Monoclinic TaNbAs2Sb2 from first principles

TaNbAs2Sb2 was built from TaNbAs2P2 (Cm; itself made from NbAs2 by substitution) by replacing P by Sb.

Method
VASP relaxed the cell in PBEsol, with PBE PAW potentials (As, Nb_sv, Sb, Ta_pv), a 450 eV cutoff, Gaussian smearing of 0.1 eV. A copy was also relaxed with the machine-learned potential PET-OMat-S.

Computing times, on virtual CPUs of a shared server
Method | k-points | One run
PBEsol (VASP) | 11×11×3 | 2.9 min on 12 CPUs
PET-OMat-S | n/a | under 1 s on 1 CPU
One run is the wall time to compute the 12-atom cell from scratch, at fixed geometry with those k-points, plus any analysis of its bands, orbitals and charges, which differs between methods.

The density of states is a broadened average over interpolated bands, and can be 20% or more from the value at the Fermi level itself. A review of the runs doubts the density of states, as the average over energy may be far from the value at the Fermi level itself, and can even change the other way.

Structure
Monoclinic, Cm (No. 8), with a = 9.831 Å, b = 3.488 Å, c = 14.047 Å, β = 97.0°
Sb 2a (0.366, 0, 0.2360), 2a (0.842, 0, 0.4431), 2a (0.655, 0, 0.0561), 2a (0.638, 0, 0.7622)
As 2a (0.106, 0, 0.2684), 2a (0.895, 0, 0.7329), 2a (0.356, 0, 0.9473), 2a (0.144, 0, 0.5540)
Nb 2a (0.943, 0, 0.0950), 2a (0.556, 0, 0.4051)
Ta 2a (0.442, 0, 0.5979), 2a (0.056, 0, 0.9018)

Properties
Property | PBEsol | PET-OMat-S
Formation energy (eV/atom) | −0.375 | −0.278
Volume per atom (Å³) | 19.92 | 20.77
Bulk modulus (GPa) | n/a | 105
Density of states within 0.4 eV of E_F (states/eV per atom) | 0.20 | n/a

It has no band gap in PBEsol, and the states at the Fermi level are mainly Nb d and Ta d.

Stability
At 0 K, PET-OMat-S finds no imaginary vibration in a supercell of 48 atoms.